Crystal record: NiPt3TiSi3 (Cmm2)

NiPt3TiSi3 was modelled from Ni4GeSi3 (Cmm2; itself made from NiSi by substitution) by replacing Ge by Ti, then replacing 75% of the Ni by Pt in an ordered pattern.

We optimised the atoms and lattice with plane-wave r2SCAN in our DFT code, keeping the symmetry. We then ran the hybrid HSE06 (our DFT code) on the result. For comparison we relaxed it with PBEsol (our DFT code) and the machine-learned potential PET-OMat-S.

Computing times, on virtual CPUs of a shared AMD EPYC server
Method | k-points | One run
r2SCAN (our DFT code) | 9×9×8 | 1.9 min on 1 CPU
r2SCAN (VASP) | 9×9×8 | not given
PBEsol (our DFT code) | 9×9×8 | 81 s on 1 CPU
r2SCAN (our DFT code, second run) | 9×9×8 | 52 s on 1 CPU
HSE06 (our DFT code) | 7×7×7 | 64 s on 6 CPUs
HSE03 (our DFT code) | 7×7×7 | 65 s on 6 CPUs
PET-OMat-S | n/a | under 1 s on 1 CPU
One run is the wall time to compute the 8-atom cell from scratch, at fixed geometry with those k-points, plus any analysis of its bands, orbitals and charges, which differs between methods.

A machine-learned potential finds that this structure, once disturbed, distorts and gains at least 37 meV per atom. The properties listed below are for a state with no moment on Ni. HSE06 tends to make a metal's bands too wide and its moments too large, so a GGA is often nearer to measurement. The density of states is a broadened average over interpolated bands, and can be 20% or more from the value at the Fermi level itself.

Property | r2SCAN | HSE06 | PBEsol | PET-OMat-S
Formation energy (eV/atom) | −0.534 | n/a | −0.605 | −0.550
Volume per atom (Å³) | 13.91 | n/a | 13.72 | 14.19
Density of states within 0.4 eV of E_F (states/eV per atom) | 0.50 | 0.35 | 0.53 | n/a

It has no band gap in r2SCAN. It has none in HSE06 or HSE03 either.

At 0 K, PET-OMat-S finds it unstable, with imaginary vibration at the zone centre (down to 37i cm⁻¹).

data_NiPt3TiSi3
_symmetry_space_group_name_H-M 'Cmm2'
_symmetry_Int_Tables_number 35
_cell_length_a 5.525
_cell_length_b 7.764
_cell_length_c 5.189
_cell_angle_alpha 90
_cell_angle_beta 90
_cell_angle_gamma 90
loop_
_atom_site_label
_atom_site_fract_x
_atom_site_fract_y
_atom_site_fract_z
Si1 0.25 0.25 0.1689
Si2 0 0.5 0.8026
Ni1 0 0 0.3579
Pt1 0.25 0.25 0.6515
Pt2 0 0.5 0.3025
Ti1 0 0 0.8962